Relaxed structures: Y6GeTe3Se2

Films of Y6GeTe3Se2 with (010) faces were cut to different thicknesses. Each has the bulk's composition, and bare surfaces. Indices refer to the conventional cell of the ordered crystal (C2/m). On the hexagonal axes of the simpler crystal in which Ge and Se aren't told apart, (010) is of the type {11-20}. The in-plane lattice was held at the bulk's, and all atoms relaxed.

The (010) surface of Y6GeTe3Se2 (C2/m), 6.2 Å film, relaxed in r2SCAN:
12
Lattice="7.4649 -0.0043 0 -2.3527 6.8865 0 0 0 17.1879" pbc="T T F"
Te 2.556 3.441 6.277
Se 0 0 6.527
Y 5.181 1.771 6.718
Y -0.069 5.111 6.718
Te 3.732 -0.002 8.594
Y 1.145 1.75 8.594
Ge -1.176 3.443 8.594
Y 3.967 5.132 8.594
Y 5.181 1.771 10.47
Y -0.069 5.111 10.47
Se 0 0 10.661
Te 2.556 3.441 10.911

The (010) surface of Y6GeTe3Se2 (C2/m), 6.2 Å film, relaxed in PBEsol:
12
Lattice="7.3788 0.005 0 -2.317 6.783 0 0 0 17.1879" pbc="T T F"
Te 2.531 3.394 6.305
Se 0 0 6.537
Y 5.114 1.738 6.729
Y -0.053 5.05 6.729
Te 3.689 0.003 8.594
Y 1.143 1.715 8.594
Ge -1.158 3.392 8.594
Y 3.919 5.073 8.594
Y 5.114 1.738 10.459
Y -0.053 5.05 10.459
Se 0 0 10.651
Te 2.531 3.394 10.883

The (010) surface of Y6GeTe3Se2 (C2/m), 12.4 Å film, relaxed in r2SCAN:
24
Lattice="7.4649 -0.0043 0 -2.3527 6.8865 0 0 0 23.3918" pbc="T T F"
Te 2.556 3.441 6.218
Se 0 0 6.425
Y 5.192 1.8 6.712
Y -0.079 5.082 6.712
Y 1.097 1.734 8.465
Y 4.015 5.148 8.465
Te 3.732 -0.002 8.58
Ge -1.176 3.443 8.61
Se 0 0 10.591
Y 5.221 1.818 10.637
Y -0.109 5.065 10.637
Te 2.556 3.441 10.659
Te 3.732 -0.002 12.733
Y 1.068 1.621 12.755
Se -1.176 3.443 12.8
Y 4.044 5.261 12.755
Ge 0 0 14.782
Te 2.556 3.441 14.811
Y 5.191 1.705 14.927
Y -0.079 5.177 14.927
Y 1.097 1.639 16.68
Y 4.015 5.243 16.68
Se -1.176 3.443 16.967
Te 3.732 -0.002 17.174

The (010) surface of Y6GeTe3Se2 (C2/m), 12.4 Å film, relaxed in PBEsol:
24
Lattice="7.3788 0.005 0 -2.317 6.783 0 0 0 23.3918" pbc="T T F"
Te 2.531 3.394 6.299
Se 0 0 6.478
Y 5.113 1.747 6.795
Y -0.051 5.041 6.795
Y 1.097 1.693 8.523
Y 3.965 5.095 8.523
Ge -1.158 3.392 8.646
Te 3.689 0.003 8.678
Se 0 0 10.596
Y 5.165 1.792 10.689
Te 2.531 3.394 10.666
Y -0.103 4.997 10.689
Te 3.689 0.003 12.726
Y 1.055 1.605 12.703
Y 4.007 5.183 12.703
Se -1.158 3.392 12.796
Ge 0 0 14.745
Te 2.531 3.394 14.714
Y 5.124 1.704 14.869
Y -0.062 5.084 14.869
Y 1.107 1.65 16.597
Y 3.954 5.138 16.597
Se -1.158 3.392 16.914
Te 3.689 0.003 17.092

The (010) surface of Y6GeTe3Se2 (C2/m), 18.6 Å film, relaxed in r2SCAN:
36
Lattice="7.4649 -0.0043 0 -2.3527 6.8865 0 0 0 29.5957" pbc="T T F"
Te 2.556 3.441 6.173
Se 0 0 6.38
Y 5.193 1.8 6.661
Y -0.08 5.083 6.661
Y 1.098 1.736 8.416
Y 4.014 5.146 8.416
Te 3.732 -0.002 8.523
Ge -1.176 3.443 8.552
Se 0 0 10.56
Y 5.218 1.817 10.57
Te 2.556 3.441 10.628
Y -0.106 5.066 10.57
Te 3.732 -0.002 12.674
Y 1.073 1.613 12.74
Se -1.176 3.443 12.719
Y 4.039 5.27 12.74
Ge 0 0 14.798
Y 5.234 1.718 14.798
Te 2.556 3.441 14.798
Y -0.122 5.165 14.798
Te 3.732 -0.002 16.922
Y 1.073 1.613 16.855
Se -1.176 3.443 16.877
Y 4.039 5.27 16.855
Se 0 0 19.036
Y 5.218 1.817 19.026
Te 2.556 3.441 18.968
Y -0.106 5.066 19.026
Ge -1.176 3.443 21.044
Te 3.732 -0.002 21.073
Y 1.098 1.736 21.179
Y 4.014 5.146 21.179
Y 5.193 1.8 22.935
Y -0.08 5.083 22.935
Se 0 0 23.216
Te 2.556 3.441 23.423

The (010) surface of Y6GeTe3Se2 (C2/m), 18.6 Å film, relaxed in PBEsol:
36
Lattice="7.3788 0.005 0 -2.317 6.783 0 0 0 29.5957" pbc="T T F"
Te 2.531 3.394 6.301
Se 0 0 6.479
Y 5.117 1.751 6.78
Y -0.056 5.037 6.78
Y 1.096 1.694 8.522
Y 3.966 5.094 8.522
Ge -1.158 3.392 8.634
Te 3.689 0.003 8.653
Se 0 0 10.619
Y 5.16 1.786 10.654
Te 2.531 3.394 10.684
Y -0.099 5.002 10.654
Te 3.689 0.003 12.716
Y 1.067 1.6 12.753
Se -1.158 3.392 12.75
Y 3.995 5.188 12.753
Ge 0 0 14.798
Y 5.163 1.717 14.798
Te 2.531 3.394 14.798
Y -0.101 5.071 14.798
Y 1.067 1.6 16.843
Se -1.158 3.392 16.845
Y 3.995 5.188 16.843
Te 3.689 0.003 16.88
Y 5.16 1.786 18.941
Te 2.531 3.394 18.911
Y -0.099 5.002 18.941
Se 0 0 18.976
Te 3.689 0.003 20.943
Ge -1.158 3.392 20.961
Y 1.096 1.694 21.074
Y 3.966 5.094 21.074
Y 5.117 1.751 22.815
Y -0.056 5.037 22.815
Se 0 0 23.117
Te 2.531 3.394 23.295
